Relaxed structures from a DFT study of C on Te's site in ZnTe (F-43m)

They can include metastable forms and reference structures, such as a clean host or a free molecule. Learned potentials proposed many of the starting structures, and made any amorphous part.

A periodic cell (CTe26Zn27), relaxed in DD-RSH-CAM:
54
Lattice="9.1221 0 -9.1221 0 9.1221 -9.1221 9.1221 9.1221 0" pbc="T T T"
Zn 9.373 9.361 -17.933
Te 13.742 13.73 -16.694
Te 16.774 16.785 -16.718
C 10.309 10.289 -16.418
Zn 11.825 9.358 -15.482
Zn 9.392 11.831 -15.5
Zn 18.222 15.189 -15.198
Te 10.621 7.658 -13.751
Te 13.596 10.567 -13.78
Te 7.659 10.651 -13.761
Te 10.582 13.598 -13.786
Te 16.707 13.656 -13.687
Te 13.665 16.71 -13.687
Zn 9.099 9.123 -12.163
Zn 12.176 12.176 -12.241
Zn 15.189 15.192 -12.166
Te 10.599 4.602 -10.718
Te 13.686 7.619 -10.664
Te 4.601 10.609 -10.706
Te 10.648 10.654 -10.684
Te 7.618 13.696 -10.666
Te 13.673 13.662 -10.66
Te 7.586 7.588 -10.645
Te 16.793 10.573 -10.581
Te 10.597 16.789 -10.592
Zn 6.132 3.058 -9.158
Zn 3.059 6.121 -9.164
Zn 9.095 6.085 -9.093
Zn 6.084 9.103 -9.09
Zn 12.168 9.161 -9.146
Zn 9.149 12.179 -9.146
Te 7.681 4.481 -7.572
Te 10.656 7.612 -7.634
Te 4.489 7.67 -7.583
Te 7.619 10.653 -7.63
Te 13.701 10.655 -7.627
Te 10.645 13.709 -7.625
Zn 6.096 6.098 -6.141
Zn 12.112 6.082 -6.067
Zn 9.13 9.128 -6.107
Zn 15.182 9.124 -6.075
Zn 6.074 12.099 -6.061
Zn 12.168 12.181 -6.125
Te 4.566 4.574 -4.598
Te 7.608 7.605 -4.59
Te 10.651 10.653 -4.597
Zn 6.145 3.077 -3.122
Zn 9.159 6.096 -3.075
Zn 3.058 6.158 -3.123
Zn 12.108 9.099 -3.058
Zn 6.09 9.156 -3.073
Zn 9.085 12.102 -3.052
Zn 3.369 3.383 -0.34
Zn 6.148 6.16 -0.033

A periodic cell (CTe26Zn27, charge -1, net moment 1 μB), relaxed in DD-RSH-CAM:
54
Lattice="9.1221 0 -9.1221 0 9.1221 -9.1221 9.1221 9.1221 0" pbc="T T T"
Zn 15.196 15.204 -18.227
Zn 9.464 9.413 -17.925
Zn 11.72 11.918 -17.833
Te 13.599 13.614 -16.77
Te 16.778 16.774 -16.774
C 10.64 10.533 -16.731
Zn 9.562 11.919 -15.626
Zn 11.812 9.412 -15.534
Zn 9.102 6.114 -15.193
Zn 6.127 9.127 -15.211
Zn 15.142 12.165 -15.188
Zn 12.184 15.188 -15.189
Te 13.606 10.566 -13.762
Te 7.714 10.704 -13.804
Te 10.606 13.622 -13.76
Te 10.682 7.641 -13.737
Te 16.713 13.672 -13.689
Te 13.689 16.753 -13.682
Zn 12.148 6.082 -12.159
Zn 9.119 9.125 -12.214
Zn 15.201 9.165 -12.166
Zn 6.082 12.149 -12.165
Zn 12.185 12.165 -12.222
Zn 9.137 15.205 -12.171
Zn 15.198 15.205 -12.168
Zn 9.093 3.044 -12.116
Zn 3.038 9.127 -12.121
Te 7.584 7.631 -10.656
Te 10.645 10.644 -10.669
Te 10.669 4.502 -10.578
Te 13.685 7.6 -10.647
Te 16.793 10.57 -10.574
Te 7.6 13.669 -10.644
Te 13.683 13.671 -10.649
Te 10.6 16.767 -10.595
Te 4.442 10.704 -10.532
Zn 6.133 3.043 -9.147
Zn 3.057 6.114 -9.139
Zn 9.093 6.068 -9.147
Zn 6.028 9.127 -9.121
Zn 12.153 9.127 -9.123
Zn 9.131 12.149 -9.116
Te 7.677 4.493 -7.569
Te 4.502 7.648 -7.557
Te 10.638 7.585 -7.608
Te 7.579 10.645 -7.6
Te 13.697 10.644 -7.614
Te 10.638 13.699 -7.607
Zn 6.087 6.081 -6.099
Zn 9.124 9.128 -6.092
Zn 12.148 12.151 -6.097
Te 4.558 4.543 -4.566
Te 7.598 7.601 -4.562
Te 10.63 10.644 -4.547

A periodic cell (CTe26Zn27, charge -2), relaxed in DD-RSH-CAM:
54
Lattice="9.1221 0 -9.1221 0 9.1221 -9.1221 9.1221 9.1221 0" pbc="T T T"
Zn 15.206 15.218 -18.199
Zn 9.506 9.514 -17.863
Zn 11.782 11.801 -17.863
Te 13.612 13.609 -16.802
Te 16.789 16.789 -16.776
C 10.643 10.659 -16.721
Zn 11.783 9.512 -15.587
Zn 9.493 11.789 -15.579
Zn 9.104 6.138 -15.184
Zn 6.135 9.109 -15.185
Zn 15.137 12.176 -15.198
Zn 12.169 15.134 -15.199
Te 13.607 10.571 -13.763
Te 10.564 13.61 -13.759
Te 10.695 7.666 -13.75
Te 7.661 10.697 -13.745
Te 16.726 13.659 -13.69
Te 13.674 16.708 -13.695
Zn 12.121 6.099 -12.161
Zn 9.107 9.113 -12.217
Zn 15.206 9.189 -12.163
Zn 6.084 12.136 -12.16
Zn 12.17 12.178 -12.235
Zn 9.174 15.219 -12.162
Zn 15.205 15.197 -12.165
Zn 9.116 3.057 -12.095
Zn 3.066 9.111 -12.107
Te 10.64 10.642 -10.665
Te 10.715 4.493 -10.572
Te 7.611 7.591 -10.638
Te 13.692 7.605 -10.648
Te 16.799 10.577 -10.566
Te 4.502 10.701 -10.58
Te 7.601 13.695 -10.647
Te 13.678 13.66 -10.644
Te 10.595 16.791 -10.577
Zn 6.149 3.06 -9.129
Zn 9.117 6.02 -9.128
Zn 3.064 6.14 -9.142
Zn 6.033 9.114 -9.141
Zn 12.163 9.135 -9.12
Zn 9.127 12.173 -9.121
Te 10.645 7.582 -7.603
Te 4.498 7.67 -7.552
Te 7.585 10.642 -7.607
Te 13.706 10.642 -7.598
Te 10.645 13.707 -7.602
Te 7.672 4.492 -7.529
Zn 3.043 3.051 -6.08
Zn 6.085 6.101 -6.124
Zn 9.13 9.135 -6.081
Te 4.568 4.575 -4.556
Te 7.6 7.605 -4.554
Te 10.65 10.642 -4.538
